Relaxed structures: In2Ga2PAs3

The amount of Ge in In2Ga2PAs3 was varied, by putting it in place of one As atom (next to 1 Ga and 3 In) in cells of 32 and 16 atoms. In each cell the atoms and the lattice relaxed.

In2Ga2PAs3 (R3m), relaxed in r2SCAN (VASP):
{"group": "R3m", "cell": {"a": 4.128, "c": 40.555}, "sites": [["As", "3a", 0, 0, 0.0585], ["As", "3a", 0, 0, 0.3125], ["As", "3a", 0, 0, 0.566], ["Ga", "3a", 0, 0, 0.2518], ["Ga", "3a", 0, 0, 0.9982], ["In", "3a", 0, 0, 0.5008], ["In", "3a", 0, 0, 0.7496], ["P", "3a", 0, 0, 0.8124]]}

In2Ga2PAs3 (R3m), relaxed in LDA (CP2K):
{"group": "R3m", "cell": {"a": 4.089, "c": 40.175}, "sites": [["As", "3a", 0, 0, 0.434], ["As", "3a", 0, 0, 0.6875], ["As", "3a", 0, 0, 0.9414], ["Ga", "3a", 0, 0, 0.0019], ["Ga", "3a", 0, 0, 0.7483], ["In", "3a", 0, 0, 0.2502], ["In", "3a", 0, 0, 0.4991], ["P", "3a", 0, 0, 0.1875]]}

Ge substituting for As (next to 1 Ga and 3 In) in In2Ga2PAs3 (R3m), 8.33% Ge, spin-polarized, relaxed in r2SCAN (VASP):
{"group": "R3m", "cell": {"a": 8.229, "c": 40.797}, "sites": [["As", "3a", 0, 0, 0.3123], ["As", "3a", 0, 0, 0.566], ["As", "9b", 0.0001, 0.5, 0.312], ["As", "9b", 0.0004, 0.5002, 0.566], ["As", "9b", 0.0024, 0.5012, 0.0583], ["Ga", "3a", 0, 0, 0.2518], ["Ga", "3a", 0, 0, 0.9981], ["Ga", "9b", 0.0009, 0.5004, 0.2519], ["Ga", "9b", 0.1669, 0.3338, 0.3313], ["Ge", "3a", 0, 0, 0.0571], ["In", "3a", 0, 0, 0.5015], ["In", "3a", 0, 0, 0.7493], ["In", "9b", 0.0005, 0.5002, 0.5011], ["In", "9b", 0.0055, 0.5027, 0.7506], ["P", "3a", 0, 0, 0.812], ["P", "9b", 0.1673, 0.3345, 0.1461]]}

Ge substituting for As (next to 1 Ga and 3 In) in In2Ga2PAs3 (R3m), 8.33% Ge, spin-polarized, relaxed in PBEsol (VASP):
{"group": "R3m", "cell": {"a": 8.211, "c": 40.725}, "sites": [["As", "3a", 0, 0, 0.4341], ["As", "3a", 0, 0, 0.6878], ["As", "9b", 0.1668, 0.3335, 0.0213], ["As", "9b", 0.1669, 0.3337, 0.7674], ["As", "9b", 0.1681, 0.3361, 0.2749], ["Ga", "3a", 0, 0, 0.0021], ["Ga", "3a", 0, 0, 0.7483], ["Ga", "9b", 0.0003, 0.5002, 0.002], ["Ga", "9b", 0.1672, 0.3343, 0.0816], ["Ge", "3a", 0, 0, 0.943], ["In", "3a", 0, 0, 0.2505], ["In", "3a", 0, 0, 0.4986], ["In", "9b", 0.167, 0.334, 0.8322], ["In", "9b", 0.1696, 0.3393, 0.5826], ["P", "3a", 0, 0, 0.188], ["P", "9b", 0.001, 0.5005, 0.1872]]}

Ge substituting for As (next to 1 Ga and 3 In) in In2Ga2PAs3 (R3m), 8.33% Ge, spin-polarized, relaxed in LDA (CP2K):
{"group": "R3m", "cell": {"a": 8.149, "c": 40.431}, "sites": [["As", "3a", 0, 0, 0.3122], ["As", "3a", 0, 0, 0.5659], ["As", "9b", 0.0004, 0.5002, 0.566], ["As", "9b", 0.0028, 0.5014, 0.0584], ["As", "9b", 0.1667, 0.3334, 0.6453], ["Ga", "3a", 0, 0, 0.2517], ["Ga", "3a", 0, 0, 0.9981], ["Ga", "9b", 0.0009, 0.5005, 0.2517], ["Ga", "9b", 0.1669, 0.3338, 0.3313], ["Ge", "3a", 0, 0, 0.057], ["In", "3a", 0, 0, 0.5015], ["In", "3a", 0, 0, 0.7495], ["In", "9b", 0.0006, 0.5003, 0.5012], ["In", "9b", 0.0065, 0.5033, 0.7507], ["P", "3a", 0, 0, 0.812], ["P", "9b", 0.1671, 0.3343, 0.1461]]}

Ge substituting for As (next to 1 Ga and 3 In) in In2Ga2PAs3 (R3m), 16.7% Ge, spin-polarized, relaxed in r2SCAN (VASP):
16
Lattice="-4.1041 0 0 -2.052 -3.5543 0 -2.052 -1.1847 27.351" pbc="T T T"
Ga -6.156 -3.554 0.048
As -4.104 -2.37 0.829
Ga -4.104 -2.369 3.286
As -2.052 -1.185 4.071
In -2.052 -1.185 6.715
P -6.156 -3.554 7.622
In -6.156 -3.554 10.157
Ge -4.104 -2.369 11.364
Ga -4.104 -2.37 13.817
As -2.052 -1.185 14.624
Ga -2.052 -1.185 17.081
As -6.156 -3.554 17.865
In -6.156 -3.554 20.507
P -4.104 -2.37 21.405
In -4.104 -2.37 23.948
As -2.052 -1.185 24.956

Ge substituting for As (next to 1 Ga and 3 In) in In2Ga2PAs3 (R3m), 16.7% Ge, spin-polarized, relaxed in PBEsol (VASP):
16
Lattice="-4.0938 0 0 -2.0469 -3.5453 0 -2.0469 -1.1818 27.2764" pbc="T T T"
Ga -6.141 -3.545 0.05
As -4.094 -2.364 0.828
Ga -4.094 -2.364 3.285
As -2.047 -1.182 4.066
In -2.047 -1.182 6.705
P -6.141 -3.545 7.604
In -6.141 -3.545 10.13
Ge -4.094 -2.364 11.329
Ga -4.094 -2.364 13.778
As -2.047 -1.182 14.581
Ga -2.047 -1.182 17.034
As -6.141 -3.545 17.816
In -6.141 -3.545 20.449
P -4.094 -2.364 21.342
In -4.094 -2.364 23.873
As -2.047 -1.182 24.884

Ge substituting for As (next to 1 Ga and 3 In) in In2Ga2PAs3 (R3m), 16.7% Ge, spin-polarized, relaxed in LDA (CP2K):
16
Lattice="-4.0655 0 0 -2.0327 -3.5208 0 -2.0327 -1.1736 27.0434" pbc="T T T"
Ga -6.098 -3.521 0.056
As -4.065 -2.347 0.828
Ga -4.065 -2.347 3.27
As -2.033 -1.174 4.042
In -2.033 -1.174 6.663
P -6.098 -3.521 7.556
In -6.098 -3.521 10.069
Ge -4.065 -2.347 11.225
Ga -4.065 -2.347 13.644
As -2.033 -1.174 14.439
Ga -2.033 -1.174 16.874
As -6.098 -3.521 17.647
In -6.098 -3.521 20.262
P -4.065 -2.347 21.151
In -4.065 -2.347 23.667
As -2.033 -1.174 24.673
